Relaxed structures: RbZn4As3

In RbZn4As3, one Rb atom in 4 was replaced by Sr or Cs. All runs used one cell of 32 atoms, in which the atoms and the lattice relaxed.

Sr substituting for Rb in RbZn4As3 (P4/mmm), 1 in 4, relaxed in r2SCAN (VASP):
{"group": "I4/mmm", "cell": {"a": 8.399, "c": 19.84}, "sites": [["As", "4d", 0, 0.5, 0.25], ["As", "4e", 0, 0, 0.26], ["As", "16m", 0.2407, 0.2407, 0.1025], ["Rb", "2b", 0, 0, 0.5], ["Rb", "4c", 0, 0.5, 0], ["Sr", "2a", 0, 0, 0], ["Zn", "16n", 0, 0.2443, 0.1775], ["Zn", "16n", 0, 0.2581, 0.3349]]}

Sr substituting for Rb in RbZn4As3 (P4/mmm), 1 in 4, relaxed in PBEsol (VASP):
{"group": "I4/mmm", "cell": {"a": 8.342, "c": 19.585}, "sites": [["As", "4d", 0, 0.5, 0.25], ["As", "4e", 0, 0, 0.2609], ["As", "16m", 0.2403, 0.2403, 0.0999], ["Rb", "2b", 0, 0, 0.5], ["Rb", "4c", 0, 0.5, 0], ["Sr", "2a", 0, 0, 0], ["Zn", "16n", 0, 0.2433, 0.1768], ["Zn", "16n", 0, 0.2592, 0.3356]]}

Cs substituting for Rb in RbZn4As3 (P4/mmm), 1 in 4, relaxed in r2SCAN (VASP):
{"group": "I4/mmm", "cell": {"a": 8.315, "c": 20.97}, "sites": [["As", "4d", 0, 0.5, 0.25], ["As", "4e", 0, 0, 0.248], ["As", "16m", 0.2477, 0.2477, 0.3933], ["Cs", "2a", 0, 0, 0], ["Rb", "2b", 0, 0, 0.5], ["Rb", "4c", 0, 0.5, 0], ["Zn", "16n", 0, 0.2485, 0.3266], ["Zn", "16n", 0, 0.2512, 0.1705]]}

Cs substituting for Rb in RbZn4As3 (P4/mmm), 1 in 4, relaxed in PBEsol (VASP):
{"group": "I4/mmm", "cell": {"a": 8.281, "c": 20.562}, "sites": [["As", "4d", 0, 0.5, 0.25], ["As", "4e", 0, 0, 0.248], ["As", "16m", 0.2477, 0.2477, 0.3956], ["Cs", "2a", 0, 0, 0], ["Rb", "2b", 0, 0, 0.5], ["Rb", "4c", 0, 0.5, 0], ["Zn", "16n", 0, 0.2484, 0.3271], ["Zn", "16n", 0, 0.2513, 0.1702]]}
